AlB6N4As3 (Cm)

This crystal was derived from AlB6N4P3 (Cm; itself made from BN by substitution) by replacing P by As.

How was it computed?
PBEsol: plane-wave DFT (VASP), gave the structure
PET-MAD-S 1.6: machine-learned potential, relaxed for itself

Computing times, on virtual CPUs of a shared server
Method | k-points | One run
PBEsol (VASP) | 14×14×3 | 2.8 min on 8 CPUs
PET-MAD-S 1.6 | n/a | under 1 s on 1 CPU
One run is the wall time to compute the 14-atom cell from scratch, at fixed geometry with those k-points, plus any analysis of its bands, orbitals and charges, which differs between methods.

A machine-learned potential finds that this structure, once disturbed, distorts and gains at least 61 meV per atom. The density of states is a broadened average over interpolated bands, and can be 20% or more from the value at the Fermi level itself.

What does the calculation predict?
Property | Method and value
Formation energy (eV/atom) | PBEsol gives −0.349, PET-MAD-S 1.6 gives −0.317
Volume per atom (Å³) | PBEsol gives 9.37, PET-MAD-S 1.6 gives 10.05
Bulk modulus (GPa) | PET-MAD-S 1.6 gives 112
Density of states within 0.4 eV of E_F (states/eV per atom) | PBEsol gives 0.13

It has no band gap in PBEsol, and the states at the Fermi level are mainly As p and B p.

What is known of its stability?
At 0 K, PET-MAD-S 1.6 finds it unstable, with imaginary vibration in a supercell of 56 atoms (down to 155i cm⁻¹).

Where are the atoms?
The crystal is monoclinic (Cm). Its primitive cell in extended XYZ format, in Å:
14
Lattice="4.5693 -1.3237 0.4164 4.5693 1.3237 0.4164 0.3151 0 10.8782" pbc="T T T"
B 0.424 0 10.615
B 4.585 0 2.403
B 2.134 0 7.45
B 7.152 0 10.078
B 2.587 0 0.877
B 4.796 0 8.898
N 4.161 0 0.916
N 6.372 0 8.689
N 2.101 0 10.439
N 8.841 0 10.047
Al 6.224 0 5.677
As 8.704 0 4.524
As 6.526 0 2.751
As 4.089 0 6.981